TlSbTeO6 (P312)

The starting structure is a calculated one from the Alexandria database (agm005068924).

Method
Structure relaxed by r2SCAN in our DFT code. Relaxed separately: the hybrid HSE06 (our DFT code), PBEsol (our DFT code) and the machine-learned potential SevenNet-0.

Computing times, on virtual CPUs of a shared AMD EPYC server
Method | k-points | One run
r2SCAN (our DFT code) | 6×6×4 | 37 s on 1 CPU
r2SCAN (VASP) | 6×6×4 | not given
PBEsol (our DFT code) | 6×6×4 | 26 s on 1 CPU
r2SCAN+SOC (our DFT code) | 6×6×4 | 89 s on 1 CPU
HSE06 (our DFT code) | 6×6×4 | 92 s on 2 CPUs
HISS (our DFT code) | 4×4×3 | 80 s on 1 CPU
SevenNet-0 | n/a | under 1 s on 1 CPU
One run is the wall time to compute the 9-atom cell from scratch, at fixed geometry with those k-points, plus any analysis of its bands, orbitals and charges, which differs between methods. Semilocal runs correct the energies, forces and stresses of HISS (our DFT code) for a coarse k-mesh, and a single run's time leaves them out.

Spin-orbit coupling is left out of the properties listed below, though the crystal holds Sb, Te and Tl.

Structure
The crystal is trigonal (P312). Its primitive cell in extended XYZ format, in Å:
9
Lattice="5.2608 0 0 -2.6304 4.5559 0 0 0 6.2783" pbc="T T T"
O 2.019 0.037 4.239
O 4.219 1.729 4.239
O 1.654 2.789 4.239
O 3.607 2.789 2.039
O 3.242 0.037 2.039
O 1.042 1.729 2.039
Sb 0 3.037 3.139
Te 2.63 1.519 3.139
Tl 0 0 0

Tl has 6 O at 2.87 Å; Sb has 6 O at 2.00 Å; Te has 6 O at 1.94 Å.

Properties
Property | r2SCAN | HSE06 | PBEsol | SevenNet-0
Band gap (eV) | 2.28 | 3.30 | 1.57 | n/a
Formation energy (eV/atom) | −1.232 | −1.110 | −1.162 | −1.199
Volume per atom (Å³) | 16.72 | 16.98 | 16.63 | 17.26
Bulk modulus (GPa) | n/a | n/a | 57 | 49
Harmonic-mean electron mass (m_e) | 0.392 | n/a | 0.358 | n/a
Harmonic-mean hole mass (m_e) | 0.80 | n/a | 0.78 | n/a
Shear modulus (GPa) | n/a | n/a | 25 | 23
Debye temperature from elasticity (K) | n/a | n/a | 265 | 255
Highest TO phonon at Γ (cm⁻¹) | n/a | n/a | 645 | 606

In r2SCAN the gap is indirect; the valence edge is mainly O p and Tl s.

Stability
At 0 K, PBEsol finds no imaginary vibration at the zone centre.